Computed properties of Sc4AgNi2Mg (R-3m)

This crystal was derived from Sc4RhNi2Zn (R-3m) by replacing Rh by Ag, then replacing Zn by Mg.

r2SCAN: meta-GGA DFT, gave the structure
HSE06: hybrid DFT, relaxed for itself
PBEsol: plane-wave DFT, relaxed for itself
PET-OMat-S: machine-learned potential, relaxed for itself

Computing times, on virtual CPUs of a shared AMD EPYC server
Method | k-points | One run
r2SCAN | 9×9×9 | 81 s on 1 CPU
PBEsol | 9×9×9 | 52 s on 1 CPU
r2SCAN+rVV10 | 9×9×9 | 51 s on 1 CPU
HSE06 | 7×7×7 | 46 s on 8 CPUs
HISS | 7×7×7 | 71 s on 8 CPUs
PET-OMat-S | n/a | under 1 s on 1 CPU
One run is the wall time to compute the 8-atom cell from scratch, at fixed geometry with those k-points, plus any analysis of its bands, orbitals and charges, which differs between methods.

The properties listed below are for a state with no moment on Ni. HSE06 tends to make a metal's bands too wide and its moments too large, so a GGA is often nearer to measurement. The density of states is a broadened average over interpolated bands, and can be 20% or more from the value at the Fermi level itself.

Formation energy (eV/atom): r2SCAN gives −0.243, HSE06 gives −0.244, PBEsol gives −0.251, PET-OMat-S gives −0.254
Volume per atom (Å³): r2SCAN gives 18.27, HSE06 gives 18.45, PBEsol gives 17.79, PET-OMat-S gives 18.47
Bulk modulus (GPa): r2SCAN gives 87, PBEsol gives 89, PET-OMat-S gives 78
Density of states at E_F (states/eV per atom): r2SCAN gives 0.76, HSE06 gives 0.67, PBEsol gives 0.81
Shear modulus (GPa): r2SCAN gives 26, PBEsol gives 26, PET-OMat-S gives 20
Debye temperature from elasticity (K): r2SCAN gives 292, PBEsol gives 294, PET-OMat-S gives 256
Highest phonon at Γ (cm⁻¹): PBEsol gives 310, PET-OMat-S gives 300

It has no band gap in r2SCAN. It has none in HSE06 or HISS either.

At 0 K, PBEsol finds no imaginary vibration at the zone centre.

The crystal is trigonal, R-3m (No. 166, hexagonal axes), with a = 4.677 Å, c = 23.156 Å. Its sites are Sc 6c (0, 0, 0.1220), 6c (0, 0, 0.3731); Ni 6c (0, 0, 0.2428); Mg 3b (0, 0, 1/2); Ag 3a (0, 0, 0).